HfTi2Te4Se2 (C2/c)

This crystal was built from HfTi2Se6 (P-31m) by rearranging the Ti and Hf atoms into a pattern of space group P-31c, then replacing 66.7% of the Se by Te in an ordered pattern.

How was it computed?
r2SCAN+D3(BJ): meta-GGA DFT (VASP), gave the structure
HSE06+D3(BJ): hybrid DFT (VASP), at the r2SCAN+D3(BJ) geometry
rev-vdW-DF2: plane-wave DFT (VASP), relaxed for itself

Computing times, on virtual CPUs of a shared Intel Xeon server
Method | k-points | One run
r2SCAN+D3(BJ) (VASP) | 6×6×3 | not given
r2SCAN+D3(BJ) (GPAW) | 6×6×3 | 42 min on 8 CPUs
rev-vdW-DF2 (VASP) | 6×6×3 | not given
MS-B86bl (VASP) | 6×6×3 | not given
HSE06+D3(BJ) (VASP) | 6×6×4 | not given
One run is the wall time to compute the 18-atom cell from scratch, at fixed geometry with those k-points, plus any analysis of its bands, orbitals and charges, which differs between methods. HSE06+D3(BJ) (VASP) takes its exact exchange from every second k-point along each axis.

HSE06+D3(BJ) tends to make a metal's bands too wide and its moments too large, so a GGA is often nearer to measurement. The density of states is a broadened average over interpolated bands, and can be 20% or more from the value at the Fermi level itself.

Where are the atoms?
The crystal is monoclinic, C2/c (No. 15), with a = 6.521 Å, b = 11.303 Å, c = 13.045 Å, β = 90.4°. Its sites are Ti 4e (0, 0.5009, 1/4), 4e (0, 0.1596, 1/4); Hf 4e (0, 0.1806, 3/4); Te 8f (0.152, 0.3297, 0.1166), 8f (0.167, 0.0044, 0.6165); Se 8f (0.326, 0.1565, 0.3629).

What does the calculation predict?
Formation energy (eV/atom): r2SCAN+D3(BJ) gives −1.034, rev-vdW-DF2 gives −0.890
Volume per atom (Å³): r2SCAN+D3(BJ) gives 26.71, rev-vdW-DF2 gives 26.13
Density of states within 0.4 eV of E_F (states/eV per atom): r2SCAN+D3(BJ) gives 0.39, HSE06+D3(BJ) gives 0.23, rev-vdW-DF2 gives 0.48

It has no band gap in r2SCAN+D3(BJ), and the states at the Fermi level are mainly Ti d. It has none in HSE06+D3(BJ) either.

What is known of its stability?
Its r2SCAN+D3(BJ) energy of mixing from HfTi2Se6 and HfTi2Te6 in the P-31c structure is +9 meV/atom.